Computed properties of Zr4AlC2Sb (P-6m2)

The starting structure is a calculated one from the Open Quantum Materials Database.

Method
r2SCAN: meta-GGA DFT (our DFT code), gave the structure
PBEsol: plane-wave DFT (our DFT code), relaxed for itself
PET-MAD-S 1.6: machine-learned potential, relaxed for itself

Computing times, on virtual CPUs of a shared AMD EPYC server
Method | k-points | One run
r2SCAN (our DFT code) | 14×14×3 | 61 s on 1 CPU
r2SCAN (VASP) | 14×14×3 | not given
PBEsol (our DFT code) | 14×14×3 | 39 s on 1 CPU
r2SCAN+SOC (our DFT code) | 14×14×3 | 3 min on 1 CPU
HSE06 (our DFT code) | 13×13×3 | 56 s on 8 CPUs
PET-MAD-S 1.6 | n/a | under 1 s on 1 CPU
One run is the wall time to compute the 8-atom cell from scratch, at fixed geometry with those k-points, plus any analysis of its bands, orbitals and charges, which differs between methods.

The formation energy's elemental references include diamond-cubic C. The density of states is a broadened average over interpolated bands, and can be 20% or more from the value at the Fermi level itself.

Structure
data_Zr4AlC2Sb
_symmetry_space_group_name_H-M 'P-6m2'
_symmetry_Int_Tables_number 187
_cell_length_a 3.376
_cell_length_b 3.376
_cell_length_c 14.333
_cell_angle_alpha 90
_cell_angle_beta 90
_cell_angle_gamma 120
loop_
_atom_site_label
_atom_site_fract_x
_atom_site_fract_y
_atom_site_fract_z
C1 0.3333 0.6667 0.2512
Al1 0.6667 0.3333 0
Zr1 0.6667 0.3333 0.3379
Zr2 0 0 0.1639
Sb1 0 0 0.5

Properties
Property | r2SCAN | PBEsol | PET-MAD-S 1.6
Formation energy (eV/atom) | −0.850 | −0.801 | −0.875
Volume per atom (Å³) | 17.69 | 17.22 | 17.65
Bulk modulus (GPa) | n/a | 137 | 125
Density of states at E_F (states/eV per atom) | 0.36 | 0.36 | n/a
Shear modulus (GPa) | n/a | 85 | 89
Debye temperature from elasticity (K) | n/a | 464 | 474
Highest phonon at Γ (cm⁻¹) | n/a | 573 | 562

It has no band gap in r2SCAN, and the states at the Fermi level are mainly Zr d. It has none in HSE06 either.

Stability
At 0 K, PBEsol finds no imaginary vibration at the zone centre, though PET-MAD-S 1.6 finds it unstable, with imaginary vibration in a supercell of 32 atoms (down to 53i cm⁻¹).